Cubic Tb4NiCd from first principles

The starting structure is Materials Project mp-1208455.

Method
VASP relaxed the atoms and the lattice in PBE, with PBE PAW potentials (Ni_pv, Cd, Tb_3), a 520 eV cutoff, Gaussian smearing of 0.1 eV and 4×4×4 k-points along the computed cell's own vectors. The spins are collinear and spin–orbit coupling is left out, so no moment has an orbital part. An atom's moment is the part within a sphere round it, so the atoms' moments needn't add up to the cell's.

Computing times, on virtual CPUs of a shared server
Method | k-points | Work | Runs | Total CPU time
PBE (VASP) | 4×4×4 | 1 cell of 24 atoms, relaxed | 4 | 5.9 h
A total includes any relaxation, mostly from another method's geometry, and further runs for band edges, spin states, other properties or references, whose cells and meshes can differ.

The 4f electrons of Tb are frozen in the core, as in Tb³⁺, so no computed moment includes theirs. By Hund's rules the free ion has 9 μB, from spin and orbit together, and a crystal's field can lower that. The PBE formation energy is against the pure elements, each relaxed by the same method, and has no fitted corrections. In a test on known compounds, such values lay typically 0.05 eV per atom from measured enthalpies, and over 0.18 in one case of ten. It doesn't show whether the crystal is stable against other compounds.

Results
Property | Method and value
Net spin moment of the 24-atom cell, without the 4f electrons of Tb | PBE gives 0.00 μB
Formation energy | PBE gives −0.300 eV/atom
Volume | PBE gives 25.87 Å³ per atom

In PBE the state given has no atom with a moment of 0.1 μB or more, and no gap or one of under 0.1 eV. Its spins started with sizes of 1.5 μB on Ni. The crystal was first relaxed from a start with parallel spins, and two other patterns of signs were then tried at that geometry. Both ended with much the same moments as the first. An order that wasn't tried may lie lower. The relaxation kept the symmetry of the atoms and their starting spins. Any distortions of under 0.02 Å were then averaged out.

Structure
The crystal is cubic, F-43m (No. 216), with a = 13.542 Å. These and the sites are of the conventional cell, and the computed one has 24 atoms.

Element | Site | Position | Spin moment in PBE, without the 4f electrons of Tb (μB)
Ni | 16e | 0.1424, 0.1424, 0.3576 | 0.00
Cd | 16e | 0.0811, 0.0811, 0.9189 | 0.00
Tb | 16e | 0.1517, 0.1517, 0.1517 | 0.00
Tb | 24f | 0, 0, 0.3108 | 0.00
Tb | 24g | 0.0640, 1/4, 3/4 | 0.00

Experiment
The measured lattice constant a is 13.534 Å (Schappacher et al., 2008), while PBE gives 13.542 Å.